Relaxed structures: Zr4Ti4N5

In Zr4Ti4N5, one Ti atom in 8 (site 1 of 2) was replaced by V or Pb. All runs used one cell of 26 atoms, in which the atoms and the lattice relaxed.

Zr4Ti4N5 (P-4m2), relaxed in PBEsol (Quantum ESPRESSO):
{"group": "P-4m2", "cell": {"a": 4.385, "c": 8.955}, "sites": [["N", "1a", 0, 0, 0], ["N", "1b", 0.5, 0.5, 0], ["N", "1d", 0, 0, 0.5], ["N", "2g", 0, 0.5, 0.7436], ["Ti", "2f", 0.5, 0.5, 0.2419], ["Ti", "2g", 0, 0.5, 0.5168], ["Zr", "2e", 0, 0, 0.2606], ["Zr", "2g", 0, 0.5, 0.9852]]}

V substituting for Ti (site 1 of 2) in Zr4Ti4N5 (P-4m2), 1 in 8, spin-polarized, relaxed in r2SCAN (VASP):
26
Lattice="-4.4052 4.4232 0 -4.4052 -4.4232 0 4.4052 0 9.0378" pbc="T T T"
N -4.405 0 0.014
N 0 0 0.014
N -2.203 2.212 0.016
Zr -4.404 -2.212 0.134
Zr -4.406 2.212 0.134
V -2.203 -2.212 2.175
Ti -2.203 2.212 2.222
N -4.395 -2.212 2.316
N -4.415 2.212 2.316
Zr -4.405 0 2.367
Zr 0 0 2.367
Ti -4.39 -2.212 4.364
Ti -4.421 2.212 4.364
N -4.405 0 4.511
N 0 0 4.511
Ti -2.203 0.013 4.665
Ti 2.203 -0.013 4.665
Zr -4.405 0 6.667
N -2.203 -0.005 6.727
Zr 0 0 6.667
N 2.203 0.005 6.727
Ti -2.203 -2.212 6.836
Ti -2.203 2.212 6.816
Zr -2.203 0 8.912
Zr 2.203 0 8.912
N -2.203 2.212 9.032

V substituting for Ti (site 1 of 2) in Zr4Ti4N5 (P-4m2), 1 in 8, spin-polarized, relaxed in PBEsol (Quantum ESPRESSO):
26
Lattice="-4.3718 4.3859 0 -4.3718 -4.3859 0 4.3718 0 8.9325" pbc="T T T"
N -4.372 0 0.004
N 0 0 0.004
N -2.186 2.193 0.01
Zr -4.365 -2.193 0.142
Zr -4.378 2.193 0.142
V -2.186 -2.193 2.101
Ti -2.186 2.193 2.174
N -4.341 -2.193 2.297
Zr -4.372 0 2.323
Zr 0 0 2.323
N -4.403 2.193 2.297
Ti -4.343 -2.193 4.313
Ti -4.401 2.193 4.313
N -4.372 0 4.46
N 0 0 4.46
Ti -2.186 0.008 4.61
Ti 2.186 -0.008 4.61
Zr -4.372 0 6.604
N -2.186 0.001 6.647
Zr 0 0 6.604
N 2.186 -0.001 6.647
Ti -2.186 -2.193 6.775
Ti -2.186 2.193 6.773
Zr -2.186 -0.001 8.814
Zr 2.186 0.001 8.814
N -2.186 2.193 8.93

Pb substituting for Ti (site 1 of 2) in Zr4Ti4N5 (P-4m2), 1 in 8, relaxed in r2SCAN (VASP):
26
Lattice="-4.5507 4.3763 0 -4.5507 -4.3763 0 4.5507 0 9.0907" pbc="T T T"
Zr -4.543 -2.188 0.148
Zr -4.558 2.188 0.148
Ti -2.275 2.188 2.069
N -4.915 -2.188 2.402
Zr -4.551 0 2.372
Zr 0 0 2.372
N -4.187 2.188 2.402
Pb -2.275 -2.188 2.597
Ti -4.327 2.188 4.401
Ti -0.224 2.188 4.401
N -4.551 0 4.54
N 0 0 4.54
Ti -2.275 -4.172 4.737
Ti -2.275 -0.205 4.737
Zr -4.551 0 6.708
Zr 0 0 6.708
Ti -2.275 2.188 6.719
N -2.275 -0.07 6.774
N 2.275 0.07 6.774
Ti -2.275 -2.188 6.961
N -2.275 2.188 8.654
Zr 2.275 -0.052 8.972
Zr -2.275 0.052 8.972
N -2.275 -2.188 9.084
N -4.551 0 9.084
N 0 0 9.084

Pb substituting for Ti (site 1 of 2) in Zr4Ti4N5 (P-4m2), 1 in 8, relaxed in PBEsol (Quantum ESPRESSO):
26
Lattice="-4.5085 4.348 0 -4.5085 -4.348 0 4.5085 0 9.0051" pbc="T T T"
Zr -4.505 -2.174 0.146
Zr -4.512 2.174 0.146
Ti -2.254 2.174 2.049
Zr -4.508 0 2.343
Zr 0 0 2.343
N -4.85 -2.174 2.378
N -4.167 2.174 2.378
Pb -2.254 -2.174 2.578
Ti -4.303 2.174 4.355
Ti -0.206 2.174 4.355
N -4.508 0 4.499
N 0 0 4.499
Ti -2.254 -4.172 4.688
Ti -2.254 -0.177 4.688
N -2.254 -0.051 6.7
Zr -4.508 0 6.655
Zr 0 0 6.655
N 2.254 0.051 6.7
Ti -2.254 2.174 6.681
Ti -2.254 -2.174 6.885
N -2.254 2.174 8.608
Zr -2.254 0.048 8.873
Zr 2.254 -0.048 8.873
N -2.254 -2.174 8.998
N 0 0 9.003
N 4.508 0 9.003
